Relaxed structures: Ga4TeSe2S

Biaxial strain was applied to Ga4TeSe2S in the (0001) plane. Positive strain is tensile. The atoms and the rest of the lattice relaxed, so that the only stress is the imposed one.

Ga4TeSe2S (P3m1), relaxed in PBE+D3(BJ) (GPAW):
{"group": "P3m1", "cell": {"a": 3.819, "c": 15.866}, "sites": [["Ga", "1a", 0, 0, 0.0833], ["Ga", "1a", 0, 0, 0.9288], ["Ga", "1c", "2/3", "1/3", 0.4107], ["Ga", "1c", "2/3", "1/3", 0.5649], ["S", "1b", "1/3", "2/3", 0.3479], ["Se", "1c", "2/3", "1/3", 0.1563], ["Se", "1c", "2/3", "1/3", 0.855], ["Te", "1b", "1/3", "2/3", 0.6531]]}

Ga4TeSe2S (P3m1), -1.5% biaxial strain in the (0001) plane, relaxed in PBE+D3(BJ) (GPAW):
{"group": "P3m1", "cell": {"a": 3.762, "c": 16.026}, "sites": [["Ga", "1a", 0, 0, 0.0823], ["Ga", "1a", 0, 0, 0.9294], ["Ga", "1c", "2/3", "1/3", 0.4118], ["Ga", "1c", "2/3", "1/3", 0.5643], ["S", "1b", "1/3", "2/3", 0.3477], ["Se", "1c", "2/3", "1/3", 0.1563], ["Se", "1c", "2/3", "1/3", 0.8547], ["Te", "1b", "1/3", "2/3", 0.6535]]}

Ga4TeSe2S (P3m1), -3% biaxial strain in the (0001) plane, relaxed in PBE+D3(BJ) (GPAW):
{"group": "P3m1", "cell": {"a": 3.705, "c": 16.177}, "sites": [["Ga", "1a", 0, 0, 0.0814], ["Ga", "1a", 0, 0, 0.93], ["Ga", "1c", "2/3", "1/3", 0.4128], ["Ga", "1c", "2/3", "1/3", 0.5637], ["S", "1b", "1/3", "2/3", 0.3475], ["Se", "1c", "2/3", "1/3", 0.1564], ["Se", "1c", "2/3", "1/3", 0.8543], ["Te", "1b", "1/3", "2/3", 0.6538]]}

Ga4TeSe2S (P3m1), -4.5% biaxial strain in the (0001) plane, relaxed in PBE+D3(BJ) (GPAW):
{"group": "P3m1", "cell": {"a": 3.647, "c": 16.321}, "sites": [["Ga", "1a", 0, 0, 0.0805], ["Ga", "1a", 0, 0, 0.9306], ["Ga", "1c", "2/3", "1/3", 0.4138], ["Ga", "1c", "2/3", "1/3", 0.5632], ["S", "1b", "1/3", "2/3", 0.3473], ["Se", "1c", "2/3", "1/3", 0.1566], ["Se", "1c", "2/3", "1/3", 0.8538], ["Te", "1b", "1/3", "2/3", 0.6543]]}

Ga4TeSe2S (P3m1), -4.5% biaxial strain in the (0001) plane, other dimensions held, relaxed in PBE+D3(BJ) (GPAW):
{"group": "P3m1", "cell": {"a": 3.647, "c": 15.865}, "sites": [["Ga", "1a", 0, 0, 0.0826], ["Ga", "1a", 0, 0, 0.9293], ["Ga", "1c", "2/3", "1/3", 0.4115], ["Ga", "1c", "2/3", "1/3", 0.5644], ["S", "1b", "1/3", "2/3", 0.3437], ["Se", "1c", "2/3", "1/3", 0.1602], ["Se", "1c", "2/3", "1/3", 0.8508], ["Te", "1b", "1/3", "2/3", 0.6575]]}
